Relaxed structures: SrPtCuAs2

Films of SrPtCuAs2 with (100) faces were cut to different thicknesses. Each has the bulk's composition, and bare surfaces. Indices refer to the conventional cell of the ordered crystal (P4/nmm). The in-plane lattice was held at the bulk's, and all atoms relaxed.

SrPtCuAs2 (P4/nmm), relaxed in PBEsol:
{"group": "P4/nmm", "origin": 2, "cell": {"a": 4.349, "c": 10.07}, "sites": [["As", "2b", 0.25, 0.75, 0.5], ["As", "2c", 0.25, 0.25, 0.1266], ["Cu", "2a", 0.25, 0.75, 0], ["Pt", "2c", 0.25, 0.25, 0.375], ["Sr", "2c", 0.25, 0.25, 0.754]]}

The (100) surface of SrPtCuAs2 (P4/nmm), 4.3 Å film, relaxed in r2SCAN:
10
Lattice="4.3959 0 0 0 10.104 0 0 0 15.1744" pbc="T T F"
As 2.198 4.917 6.25
Sr 0 7.325 6.497
As 0 1.437 6.565
Pt 0 3.925 6.68
Cu 2.198 0.293 6.97
Cu 0 9.811 8.205
Pt 2.198 6.179 8.495
As 2.198 8.667 8.609
Sr 2.198 2.779 8.677
As 0 5.187 8.924

The (100) surface of SrPtCuAs2 (P4/nmm), 4.3 Å film, relaxed in PBEsol:
10
Lattice="4.3489 0 0 0 10.0699 0 0 0 15.1744" pbc="T T F"
As 2.174 4.938 6.237
Sr 0 7.301 6.508
As 0 1.441 6.564
Pt 0 3.916 6.687
Cu 2.174 0.3 6.979
Cu 0 9.77 8.196
Pt 2.174 6.154 8.488
As 2.174 8.629 8.61
Sr 2.174 2.769 8.666
As 0 5.132 8.937

The (100) surface of SrPtCuAs2 (P4/nmm), 6.5 Å film, relaxed in r2SCAN:
15
Lattice="4.3959 0 0 0 10.104 0 0 0 17.3488" pbc="T T F"
As 2.198 5.057 6.191
As 0 1.306 6.503
Pt 0 3.838 6.545
Sr 0 7.479 6.573
Cu 2.198 0.209 6.931
Cu 0 0.078 8.674
Sr 2.198 2.631 8.674
As 0 5.025 8.674
Pt 2.198 6.013 8.674
As 2.198 8.631 8.674
Cu 2.198 0.209 10.418
As 0 1.306 10.846
Pt 0 3.838 10.804
Sr 0 7.479 10.776
As 2.198 5.057 11.158

The (100) surface of SrPtCuAs2 (P4/nmm), 6.5 Å film, relaxed in PBEsol:
15
Lattice="4.3489 0 0 0 10.0699 0 0 0 17.3488" pbc="T T F"
As 2.174 5.049 6.22
As 0 1.306 6.515
Pt 0 3.809 6.54
Sr 0 7.456 6.593
Cu 2.174 0.206 6.945
Cu 0 0.07 8.674
Sr 2.174 2.625 8.674
As 0 4.986 8.674
Pt 2.174 6.024 8.674
As 2.174 8.601 8.674
Cu 2.174 0.206 10.404
As 0 1.306 10.834
Pt 0 3.809 10.808
Sr 0 7.456 10.756
As 2.174 5.049 11.129

The (100) surface of SrPtCuAs2 (P4/nmm), 8.7 Å film, relaxed in r2SCAN:
20
Lattice="4.3959 0 0 0 10.104 0 0 0 19.5232" pbc="T T F"
As 2.198 4.981 6.229
As 0 1.263 6.507
Pt 0 3.777 6.522
Sr 0 7.57 6.588
Cu 2.198 0.188 6.919
As 0 5.05 8.594
Pt 2.198 6.144 8.551
Cu 0 0.049 8.664
Sr 2.198 2.6 8.691
As 2.198 8.716 8.715
As 0 1.388 10.808
Sr 0 7.504 10.832
As 2.198 5.054 10.929
Cu 2.198 10.055 10.859
Pt 0 3.96 10.972
Cu 0 9.916 12.604
Sr 2.198 2.534 12.936
Pt 2.198 6.327 13.001
As 2.198 8.841 13.016
As 0 5.123 13.294

The (100) surface of SrPtCuAs2 (P4/nmm), 8.7 Å film, relaxed in PBEsol:
20
Lattice="4.3489 0 0 0 10.0699 0 0 0 19.5232" pbc="T T F"
As 2.174 4.956 6.275
As 0 1.245 6.506
Pt 0 3.733 6.556
Sr 0 7.554 6.619
Cu 2.174 0.175 6.933
As 0 5.024 8.617
Pt 2.174 6.168 8.56
Cu 0 0.036 8.661
Sr 2.174 2.578 8.694
As 2.174 8.699 8.747
As 0 1.37 10.776
Sr 0 7.492 10.829
As 2.174 5.046 10.906
Cu 2.174 10.034 10.862
Pt 0 3.902 10.963
Cu 0 9.895 12.59
Sr 2.174 2.516 12.905
Pt 2.174 6.337 12.968
As 2.174 8.825 13.017
As 0 5.114 13.248
